Computed properties of Ag2BaNb2O7 (I4/mmm)

This crystal was built from Li2SrNb2O7 (I4/mmm) by replacing Sr by Ba, then replacing Li by Ag.

r2SCAN: meta-GGA DFT (VASP), gave the structure
G0W0@HSE06: many-body GW (VASP), at the r2SCAN geometry
PBEsol: plane-wave DFT (VASP), relaxed for itself

Computing times, on virtual CPUs of a shared AMD EPYC server
Method | k-points | One run
r2SCAN (VASP) | 8×8×8 | 3 min on 12 CPUs
PBEsol (VASP) | 8×8×8 | 2.6 min on 6 CPUs
TPSS (VASP) | 8×8×8 | 9.7 min on 6 CPUs
TASK (VASP) | 8×8×8 | 6.1 min on 4 CPUs
r2SCANh (VASP) | 4×4×4 | 33 min on 16 CPUs
HSE06 (VASP) | 4×4×4 | 34 min on 16 CPUs
G0W0@HSE06 (VASP) | 3×3×3 | 54 min on 16 CPUs
evGW0@PBEsol (VASP) | 3×3×3 | 28 min on 16 CPUs
One run is the wall time to compute the 12-atom cell from scratch, at fixed geometry with those k-points, plus any analysis of its bands, orbitals and charges, which differs between methods. Semilocal runs correct the energies, forces and stresses of r2SCANh (VASP) and HSE06 (VASP) for a coarse k-mesh, and a single run's time leaves them out.

The G0W0@HSE06 gap is rough, as its basis and k-mesh aren't fully converged.

The crystal is tetragonal (I4/mmm). Its primitive cell in fractional coordinates:
a, b, c = 4.005, 4.005, 10.989 Å; α, β, γ = 79.5°, 100.5°, 90°
Ag 0.75 0.75 0.5
Ag 0.25 0.25 0.5
O 0.9069 0.5931 0.8138
O 0.4069 0.0931 0.8138
O 0.3104 0.6896 0.6209
O 0.5931 0.9069 0.1862
O 0.6896 0.3104 0.3791
O 0.5 0.5 0
O 0.0931 0.4069 0.1862
Ba 0 0 0
Nb 0.6006 0.3994 0.2012
Nb 0.3994 0.6006 0.7988

Property | Method and value
Band gap (eV) | r2SCAN gives 1.53, G0W0@HSE06 gives 2.74, PBEsol gives 1.10
Formation energy (eV/atom) | r2SCAN gives −2.355, PBEsol gives −2.181
Volume per atom (Å³) | r2SCAN gives 14.19, PBEsol gives 13.97
Harmonic-mean electron mass (m_e) | r2SCAN gives 0.535, PBEsol gives 0.482
Harmonic-mean hole mass (m_e) | r2SCAN gives 1.68, PBEsol gives 1.59

In r2SCAN the gap is indirect; the valence edge is mainly Ag d and O p. The self-consistent evGW0@PBEsol in the program VASP gives a band gap of 2.29 eV.

At 0 K, the machine-learned potential MACE-MPA-0 finds it unstable, with imaginary vibration at the zone centre (down to 180i cm⁻¹).